Relaxed structures: SiGe

One point defect at a time was put into SiGe: Ge-on-Si antisite (site 1 of 5); Si vacancy (site 4 of 5); Si-on-Ge antisite (site 1 of 5). The perfect cell has 30 atoms. Its lattice was held, and the atoms relaxed.

SiGe (P1), relaxed in PBEsol (GPAW):
30
Lattice="-1.5089 3.9324 5.3455 1.5089 7.8648 -5.3455 -10.2033 -1.9662 -0.0052" pbc="T T T"
Si -0.754 7.865 -4.579
Si -2.961 7.866 -3.764
Si -7.22 5.897 -3.467
Ge 0.715 3.932 -2.658
Ge 0.715 7.864 -2.658
Ge -3.337 5.899 -2.429
Ge -5.665 1.967 -1.641
Ge -5.665 5.9 -1.641
Si 0.332 1.965 -1.321
Si 0.332 5.897 -1.321
Si 0.332 9.83 -1.321
Si -1.875 1.967 -0.509
Si -1.875 5.899 -0.509
Si -1.875 9.832 -0.509
Ge -6.031 0 -0.245
Ge -6.031 3.933 -0.245
Ge -6.031 7.865 -0.245
Ge -8.358 -0.001 0.547
Ge -8.358 3.932 0.547
Ge -8.358 7.864 0.547
Si -2.263 3.932 0.766
Si -2.263 7.865 0.766
Si -4.47 3.934 1.581
Si -4.47 7.866 1.581
Si -8.729 1.965 1.878
Si -8.729 5.897 1.878
Ge -0.794 3.932 2.687
Ge -4.846 1.967 2.916
Ge -4.846 5.899 2.916
Ge -7.174 1.967 3.705

A neutral Ge-on-Si antisite (site 1 of 5) in SiGe (P1), 30-atom cell, relaxed in PBEsol (GPAW):
30
Lattice="-1.5089 3.9324 5.3455 1.5089 7.8648 -5.3455 -10.2033 -1.9662 -0.0052" pbc="T T T"
Ge -0.753 7.864 -4.581
Si -3.001 7.863 -3.756
Si -7.206 5.897 -3.463
Ge 0.722 3.937 -2.663
Ge -9.458 5.894 -2.637
Ge -3.339 5.894 -2.423
Ge -5.666 1.968 -1.639
Ge -5.661 5.896 -1.633
Si 0.333 1.971 -1.329
Si 0.338 5.893 -1.312
Si 0.342 9.828 -1.318
Si -1.872 1.999 -0.532
Si -1.872 5.9 -0.508
Si -1.868 9.8 -0.531
Ge -6.048 0 -0.248
Ge -6.034 3.93 -0.241
Ge -6.029 7.867 -0.248
Ge -8.37 0.001 0.546
Ge -8.352 7.867 0.549
Ge -8.357 3.928 0.554
Si -2.263 3.939 0.765
Si -2.262 7.859 0.766
Si -4.47 3.934 1.581
Si -4.471 7.87 1.576
Si -8.732 1.963 1.882
Si -8.724 5.9 1.877
Ge -0.797 3.932 2.688
Ge -4.856 1.967 2.913
Ge -4.851 5.904 2.908
Ge -7.18 1.969 3.707

A neutral Si vacancy (site 4 of 5) in SiGe (P1), 30-atom cell, relaxed in PBEsol (GPAW):
29
Lattice="-1.5089 3.9324 5.3455 1.5089 7.8648 -5.3455 -10.2033 -1.9662 -0.0052" pbc="T T T"
Si -0.599 7.829 -4.568
Si -2.828 7.838 -3.787
Si -7.084 5.896 -3.471
Ge -9.356 5.713 -2.588
Ge 0.673 4.227 -2.523
Ge -3.006 5.868 -2.37
Ge -5.647 1.964 -1.692
Ge -5.46 5.867 -1.662
Si -9.778 7.779 -1.355
Si -1.787 1.952 -0.523
Si -1.326 5.843 -0.482
Si -1.786 9.804 -0.535
Ge -5.954 -0.016 -0.25
Ge -6.211 3.947 -0.291
Ge -5.927 7.864 -0.291
Ge -8.796 4.008 0.329
Ge -8.315 0.014 0.505
Ge -8.264 7.862 0.524
Si -2.199 3.941 0.714
Si -2.08 7.815 0.744
Si -4.486 3.957 1.481
Si -4.317 7.841 1.522
Si -8.725 2.013 1.788
Si -8.803 5.937 1.885
Ge -0.77 3.904 2.675
Ge -4.749 1.973 2.862
Ge -4.795 5.897 2.899
Ge -7.11 1.994 3.609
Si -11.311 3.999 3.946

A neutral Si-on-Ge antisite (site 1 of 5) in SiGe (P1), 30-atom cell, relaxed in PBEsol (GPAW):
30
Lattice="-1.5089 3.9324 5.3455 1.5089 7.8648 -5.3455 -10.2033 -1.9662 -0.0052" pbc="T T T"
Si -0.755 7.859 -4.571
Si -2.963 7.835 -3.74
Si -7.203 5.897 -3.462
Ge 0.71 3.929 -2.662
Ge 0.727 7.863 -2.657
Si -3.336 5.9 -2.428
Ge -5.665 1.963 -1.636
Ge -5.625 5.904 -1.648
Si 0.327 1.963 -1.319
Si 0.318 5.898 -1.326
Si 0.335 9.832 -1.323
Si -1.882 1.962 -0.505
Si -1.905 5.903 -0.536
Si -1.873 9.832 -0.508
Ge -6.03 3.938 -0.252
Ge -6.026 -0.005 -0.236
Ge -6.022 7.865 -0.241
Ge -8.357 -0.001 0.546
Ge -8.363 3.935 0.539
Ge -8.353 7.862 0.546
Si -2.27 3.936 0.757
Si -2.273 7.866 0.763
Si -4.474 3.933 1.58
Si -4.475 7.899 1.604
Si -8.727 1.967 1.874
Si -8.73 5.895 1.881
Ge -0.796 3.936 2.679
Ge -4.846 1.961 2.918
Ge -4.847 5.905 2.916
Ge -7.176 1.967 3.705
